GaTaCl8 (P2)

GaTaCl8 was built from InTaCl8 (P2; itself made from HfCl4 by substitution) by replacing In by Ga.

GPAW relaxed the cell in PBE+D3(BJ), with GPAW's PBE PAW data sets, plane waves to 550 eV, Gaussian smearing of 0.02 eV, D3(BJ) dispersion. That geometry also served for the hybrid PBEsol0 (VASP) and LAK (VASP). A copy was also relaxed with the machine-learned potential PET-OMat-S+D3(BJ).

Computing times, on virtual CPUs of a shared server
Method | k-points | One run
PBE+D3(BJ) (GPAW) | 4×3×4 | 4.6 min on 2 CPUs
LAK (VASP) | 4×3×4 | not given
PBEsol0 (VASP) | 2×2×2 | not given
PET-OMat-S+D3(BJ) | n/a | under 1 s on 1 CPU
One run is the wall time to compute the 10-atom cell from scratch, at fixed geometry with those k-points, plus any analysis of its bands, orbitals and charges, which differs between methods.

The crystal is monoclinic (P2). Its primitive cell in POSCAR format:
GaTaCl8
1.0
5.6583 0 0.717
0 8.0409 0
-1.145 0 5.9234
Cl Ga Ta
8 1 1
Direct
0.264 0.578 0.3064
0.736 0.578 0.6936
0.7927 0.8581 0.2386
0.2073 0.8581 0.7614
0.7364 0.1507 0.6893
0.2636 0.1507 0.3107
0.7372 0.3812 0.211
0.2628 0.3812 0.789
0 0.7296 0.5
0.5 0.3346 0.5

Ta has 6 Cl at 2.26 to 2.61 Å; Ga has 4 Cl at 2.17 to 2.31 Å.

Property | Method and value
Band gap (eV) | PBE+D3(BJ) gives 2.71, PBEsol0 gives 4.65, LAK gives 3.19
Formation energy (eV/atom) | PBE+D3(BJ) gives −1.351, PET-OMat-S+D3(BJ) gives −1.529
Volume per atom (Å³) | PBE+D3(BJ) gives 27.61, PET-OMat-S+D3(BJ) gives 28.18
Bulk modulus (GPa) | PET-OMat-S+D3(BJ) gives 7

In PBE+D3(BJ) the gap is nearly direct; the valence edge is mainly Cl p; the conduction edge is mainly Ta d.

At 0 K, PET-OMat-S+D3(BJ) finds no imaginary vibration in a supercell of 80 atoms.